Relaxed structures: FeCo4Pt5

One point defect at a time was put into FeCo4Pt5: Pt vacancy (site 2 of 3); H interstitial. The perfect cell has 40 atoms. Its lattice was held, and the atoms relaxed.

A neutral Pt vacancy (site 2 of 3) in FeCo4Pt5 (Pmmm), 40-atom cell, spin-polarized, relaxed in r2SCAN:
{"group": "Fmm2", "cell": {"a": 7.439, "b": 10.766, "c": 26.928}, "sites": [["Co", "16e", 0.2447, 0.1226, 0.9743], ["Co", "16e", 0.2493, 0.1239, 0.576], ["Co", "16e", 0.2499, 0.1256, 0.1744], ["Co", "16e", 0.25, 0.1243, 0.2737], ["Fe", "16e", 0.2443, 0.1231, 0.8764], ["Pt", "4a", 0, 0, 0.0224], ["Pt", "4a", 0, 0, 0.1239], ["Pt", "4a", 0, 0, 0.2241], ["Pt", "4a", 0, 0, 0.3239], ["Pt", "4a", 0, 0, 0.4249], ["Pt", "4a", 0, 0, 0.5247], ["Pt", "4a", 0, 0, 0.6251], ["Pt", "4a", 0, 0, 0.725], ["Pt", "4a", 0, 0, 0.8261], ["Pt", "8c", 0, 0.2473, 0.9264], ["Pt", "8c", 0, 0.2496, 0.0255], ["Pt", "8c", 0, 0.2496, 0.8251], ["Pt", "8c", 0, 0.2498, 0.125], ["Pt", "8c", 0, 0.2499, 0.7253]]}

A neutral Pt vacancy (site 2 of 3) in FeCo4Pt5 (Pmmm), 40-atom cell, spin-polarized, relaxed in PBEsol:
{"group": "Fmm2", "cell": {"a": 7.342, "b": 10.671, "c": 26.655}, "sites": [["Co", "16e", 0.2452, 0.1206, 0.9744], ["Co", "16e", 0.2498, 0.1248, 0.2743], ["Co", "16e", 0.2499, 0.1249, 0.0751], ["Co", "16e", 0.25, 0.1251, 0.1744], ["Fe", "16e", 0.2443, 0.1229, 0.8769], ["Pt", "4a", 0, 0, 0.0227], ["Pt", "4a", 0, 0, 0.124], ["Pt", "4a", 0, 0, 0.2245], ["Pt", "4a", 0, 0, 0.3246], ["Pt", "4a", 0, 0, 0.4256], ["Pt", "4a", 0, 0, 0.5251], ["Pt", "4a", 0, 0, 0.6253], ["Pt", "4a", 0, 0, 0.7253], ["Pt", "4a", 0, 0, 0.8266], ["Pt", "8c", 0, 0.2457, 0.9259], ["Pt", "8c", 0, 0.2495, 0.0243], ["Pt", "8c", 0, 0.2498, 0.8252], ["Pt", "8c", 0, 0.2499, 0.725], ["Pt", "8c", 0, 0.2499, 0.1248]]}

A neutral H interstitial in FeCo4Pt5 (Pmmm), 40-atom cell, spin-polarized, relaxed in r2SCAN:
{"group": "Fmm2", "cell": {"a": 7.439, "b": 10.766, "c": 26.928}, "sites": [["Co", "8c", 0, 0.1242, 0.3242], ["Co", "8c", 0, 0.1244, 0.0218], ["Co", "8c", 0, 0.125, 0.2245], ["Co", "8c", 0, 0.1251, 0.7245], ["Co", "8c", 0, 0.1253, 0.8241], ["Co", "8c", 0, 0.1258, 0.9222], ["Co", "8c", 0, 0.129, 0.4203], ["Co", "8c", 0, 0.1296, 0.5236], ["Fe", "8c", 0, 0.1248, 0.6237], ["Fe", "8c", 0, 0.1251, 0.1236], ["H", "4a", 0, 0, 0.4693], ["Pt", "8b", 0.25, 0.25, 0.0728], ["Pt", "8b", 0.25, 0.25, 0.1742], ["Pt", "8b", 0.25, 0.25, 0.2736], ["Pt", "8b", 0.25, 0.25, 0.3729], ["Pt", "8b", 0.25, 0.25, 0.473], ["Pt", "8d", 0.248, 0, 0.9727], ["Pt", "8d", 0.2482, 0, 0.8728], ["Pt", "8d", 0.2497, 0, 0.0726], ["Pt", "8d", 0.2498, 0, 0.174], ["Pt", "8d", 0.2499, 0, 0.2735]]}

A neutral H interstitial in FeCo4Pt5 (Pmmm), 40-atom cell, spin-polarized, relaxed in PBEsol:
{"group": "Fmm2", "cell": {"a": 7.342, "b": 10.671, "c": 26.655}, "sites": [["Co", "8c", 0, 0.1245, 0.3237], ["Co", "8c", 0, 0.125, 0.8235], ["Co", "8c", 0, 0.1251, 0.7245], ["Co", "8c", 0, 0.1251, 0.2244], ["Co", "8c", 0, 0.1263, 0.9221], ["Co", "8c", 0, 0.1269, 0.0224], ["Co", "8c", 0, 0.1278, 0.4212], ["Co", "8c", 0, 0.128, 0.5234], ["Fe", "8c", 0, 0.1246, 0.6232], ["Fe", "8c", 0, 0.1253, 0.1234], ["H", "4a", 0, 0, 0.4724], ["Pt", "8b", 0.25, 0.25, 0.0727], ["Pt", "8b", 0.25, 0.25, 0.1739], ["Pt", "8b", 0.25, 0.25, 0.2733], ["Pt", "8b", 0.25, 0.25, 0.3729], ["Pt", "8b", 0.25, 0.25, 0.4728], ["Pt", "8d", 0.2436, 0, 0.9729], ["Pt", "8d", 0.2486, 0, 0.0728], ["Pt", "8d", 0.2489, 0, 0.8728], ["Pt", "8d", 0.2498, 0, 0.6739], ["Pt", "8d", 0.2499, 0, 0.2733]]}
